Relaxed structures: Ta2Se5

The crystal structure of Ta2Se5 was changed from Cmmm to I4/mmm or P2/m. The composition was held, and the atoms and the lattice relaxed within each structure's symmetry.

Ta2Se5 (I4/mmm), unstable to distortion according to a learned potential, relaxed in PBE (VASP):
{"group": "I4/mmm", "cell": {"a": 6.845, "c": 11.941}, "sites": [["Se", "2a", 0, 0, 0], ["Se", "8f", 0.25, 0.25, 0.25], ["Ta", "4e", 0, 0, 0.2013]]}

Ta2Se5 (P2/m), unstable to distortion according to a learned potential, relaxed in PBE (VASP):
{"group": "P2/m", "cell": {"a": 5.166, "b": 5.007, "c": 8.204, "beta": 108.32}, "sites": [["Se", "1c", 0, 0, 0.5], ["Se", "2m", 0.3309, 0, 0.1604], ["Se", "2n", 0.1616, 0.5, 0.8248], ["Ta", "2m", 0.1579, 0, 0.8183]]}
